Relaxed structures: CaVO2

In CaVO2, one V atom in 8 was replaced by Ti or Nb. All runs used one cell of 32 atoms, in which the atoms and the lattice relaxed.

Ti substituting for V in CaVO2 (C2/m), 1 in 8, spin-polarized, relaxed in PBEsol:
{"group": "C2/m", "cell": {"a": 12.402, "b": 6.409, "c": 8.876, "beta": 90.14}, "sites": [["Ca", "2a", 0, 0, 0], ["Ca", "2b", 0, 0.5, 0], ["Ca", "4i", 0.2477, 0.5, 0.4983], ["Ca", "8j", 0.1256, 0.2494, 0.7507], ["O", "4i", 0.0107, 0.5, 0.2602], ["O", "4i", 0.0114, 0, 0.2571], ["O", "4i", 0.2382, 0.5, 0.2393], ["O", "4i", 0.2386, 0, 0.2411], ["O", "8j", 0.1147, 0.2483, 0.4902], ["O", "8j", 0.1363, 0.2507, 0.0096], ["Ti", "2c", 0, 0, 0.5], ["V", "2d", 0, 0.5, 0.5], ["V", "4i", 0.2496, 0, 0.0006], ["V", "8j", 0.1246, 0.2493, 0.2495]]}

Ti substituting for V in CaVO2 (C2/m), 1 in 8, spin-polarized, relaxed in r2SCAN:
{"group": "C2/m", "cell": {"a": 12.612, "b": 6.471, "c": 9.022, "beta": 90.85}, "sites": [["Ca", "2a", 0, 0, 0], ["Ca", "2b", 0, 0.5, 0], ["Ca", "4i", 0.2479, 0.5, 0.4988], ["Ca", "8j", 0.125, 0.2488, 0.7505], ["O", "4i", 0.0088, 0.5, 0.2589], ["O", "4i", 0.0099, 0, 0.2542], ["O", "4i", 0.2409, 0.5, 0.2415], ["O", "4i", 0.2414, 0, 0.2424], ["O", "8j", 0.1164, 0.2486, 0.4911], ["O", "8j", 0.1341, 0.2506, 0.0078], ["Ti", "2c", 0, 0, 0.5], ["V", "2d", 0, 0.5, 0.5], ["V", "4i", 0.2499, 0, 0.0004], ["V", "8j", 0.1251, 0.2494, 0.249]]}

Ti substituting for V in CaVO2 (C2/m), 1 in 8, spin-polarized, relaxed in HSE06:
{"group": "C2/m", "cell": {"a": 12.655, "b": 6.483, "c": 9.052, "beta": 91.09}, "sites": [["Ca", "2a", 0, 0, 0], ["Ca", "2b", 0, 0.5, 0], ["Ca", "4i", 0.248, 0.5, 0.4989], ["Ca", "8j", 0.1245, 0.2486, 0.7504], ["O", "4i", 0.0082, 0.5, 0.2583], ["O", "4i", 0.0095, 0, 0.2523], ["O", "4i", 0.2419, 0.5, 0.2425], ["O", "4i", 0.2424, 0, 0.2433], ["O", "8j", 0.1171, 0.2494, 0.4916], ["O", "8j", 0.1333, 0.2508, 0.0072], ["Ti", "2c", 0, 0, 0.5], ["V", "2d", 0, 0.5, 0.5], ["V", "4i", 0.2499, 0, 0.0004], ["V", "8j", 0.1253, 0.2494, 0.249]]}

Ti substituting for V in CaVO2 (C2/m), 1 in 8, spin-polarized, relaxed in HISS:
{"group": "C2/m", "cell": {"a": 12.688, "b": 6.476, "c": 9.065, "beta": 91.0}, "sites": [["Ca", "2a", 0, 0, 0], ["Ca", "2b", 0, 0.5, 0], ["Ca", "4i", 0.2486, 0.5, 0.4992], ["Ca", "8j", 0.1245, 0.2488, 0.7504], ["O", "4i", 0.0076, 0.5, 0.2576], ["O", "4i", 0.0087, 0, 0.2514], ["O", "4i", 0.2428, 0.5, 0.2432], ["O", "4i", 0.2432, 0, 0.2437], ["O", "8j", 0.1179, 0.25, 0.4922], ["O", "8j", 0.1327, 0.2507, 0.0066], ["Ti", "2c", 0, 0, 0.5], ["V", "2d", 0, 0.5, 0.5], ["V", "4i", 0.2499, 0, 0.0003], ["V", "8j", 0.1254, 0.2495, 0.249]]}

Nb substituting for V in CaVO2 (C2/m), 1 in 8, spin-polarized, relaxed in PBEsol:
{"group": "C2/m", "cell": {"a": 12.429, "b": 6.415, "c": 8.882, "beta": 90.33}, "sites": [["Ca", "2c", 0, 0, 0.5], ["Ca", "2d", 0, 0.5, 0.5], ["Ca", "4i", 0.2467, 0.5, 0.9996], ["Ca", "8j", 0.1274, 0.2502, 0.7491], ["Nb", "2b", 0, 0.5, 0], ["O", "4i", 0.0092, 0, 0.24], ["O", "4i", 0.0095, 0.5, 0.2483], ["O", "4i", 0.236, 0, 0.261], ["O", "4i", 0.2366, 0.5, 0.2589], ["O", "8j", 0.1181, 0.2381, 0.0089], ["O", "8j", 0.1361, 0.2489, 0.4889], ["V", "2a", 0, 0, 0], ["V", "4i", 0.2492, 0.5, 0.4987], ["V", "8j", 0.1224, 0.2506, 0.2479]]}

Nb substituting for V in CaVO2 (C2/m), 1 in 8, spin-polarized, relaxed in r2SCAN (doubtful):
{"group": "C2/m", "cell": {"a": 12.58, "b": 6.541, "c": 9.024, "beta": 90.61}, "sites": [["Ca", "2a", 0, 0, 0], ["Ca", "2b", 0, 0.5, 0], ["Ca", "4i", 0.2484, 0, 0.4999], ["Ca", "8j", 0.126, 0.2506, 0.7509], ["Nb", "2c", 0, 0, 0.5], ["O", "4i", 0.0085, 0.5, 0.2575], ["O", "4i", 0.0089, 0, 0.2513], ["O", "4i", 0.2402, 0, 0.2418], ["O", "4i", 0.2404, 0.5, 0.2414], ["O", "8j", 0.1181, 0.2585, 0.4916], ["O", "8j", 0.1341, 0.2507, 0.0086], ["V", "2d", 0, 0.5, 0.5], ["V", "4i", 0.2497, 0, 0.0002], ["V", "8j", 0.1244, 0.2503, 0.2501]]}
